Relaxed structures: Ba3CaP2O

In Ba3CaP2O, every P atom was replaced by N, As or Sb. Each began in the structure of Ba3CaP2O, and the atoms and the lattice relaxed within its symmetry.

Ba3CaP2O (P4/mmm), unstable to distortion according to a learned potential, relaxed in PBEsol (SIESTA):
{"group": "P4/mmm", "cell": {"a": 4.422, "c": 11.646}, "sites": [["Ba", "1d", 0.5, 0.5, 0.5], ["Ba", "2g", 0, 0, 0.2761], ["Ca", "1c", 0.5, 0.5, 0], ["O", "1b", 0, 0, 0.5], ["P", "2h", 0.5, 0.5, 0.2285]]}

Ba3CaN2O (P4/mmm), unstable to distortion according to a learned potential, relaxed in PBEsol (SIESTA):
{"group": "P4/mmm", "cell": {"a": 3.964, "c": 10.604}, "sites": [["Ba", "1d", 0.5, 0.5, 0.5], ["Ba", "2g", 0, 0, 0.2503], ["Ca", "1c", 0.5, 0.5, 0], ["N", "2h", 0.5, 0.5, 0.2155], ["O", "1b", 0, 0, 0.5]]}

Ba3CaAs2O (P4/mmm), unstable to distortion according to a learned potential, relaxed in PBEsol (SIESTA):
{"group": "P4/mmm", "cell": {"a": 4.502, "c": 11.845}, "sites": [["As", "2h", 0.5, 0.5, 0.2303], ["Ba", "1d", 0.5, 0.5, 0.5], ["Ba", "2g", 0, 0, 0.2812], ["Ca", "1c", 0.5, 0.5, 0], ["O", "1b", 0, 0, 0.5]]}

Ba3CaSb2O (P4/mmm), unstable to distortion according to a learned potential, relaxed in PBEsol (SIESTA):
{"group": "P4/mmm", "cell": {"a": 4.705, "c": 12.458}, "sites": [["Ba", "1d", 0.5, 0.5, 0.5], ["Ba", "2g", 0, 0, 0.2958], ["Ca", "1c", 0.5, 0.5, 0], ["O", "1b", 0, 0, 0.5], ["Sb", "2h", 0.5, 0.5, 0.2331]]}

Ba3CaAs2O (P4/mmm), held on the lattice of Ba3CaP2O, relaxed in PBE (VASP):
{"group": "P4/mmm", "cell": {"a": 4.534, "c": 11.711}, "sites": [["As", "2h", 0.5, 0.5, 0.2311], ["Ba", "1d", 0.5, 0.5, 0.5], ["Ba", "2g", 0, 0, 0.2796], ["Ca", "1c", 0.5, 0.5, 0], ["O", "1b", 0, 0, 0.5]]}

Ba3CaAs2O (P4/mmm), held on the lattice of Ba3CaP2O, relaxed in PBEsol (SIESTA):
{"group": "P4/mmm", "cell": {"a": 4.422, "c": 11.646}, "sites": [["As", "2h", 0.5, 0.5, 0.2299], ["Ba", "1d", 0.5, 0.5, 0.5], ["Ba", "2g", 0, 0, 0.2788], ["Ca", "1c", 0.5, 0.5, 0], ["O", "1b", 0, 0, 0.5]]}
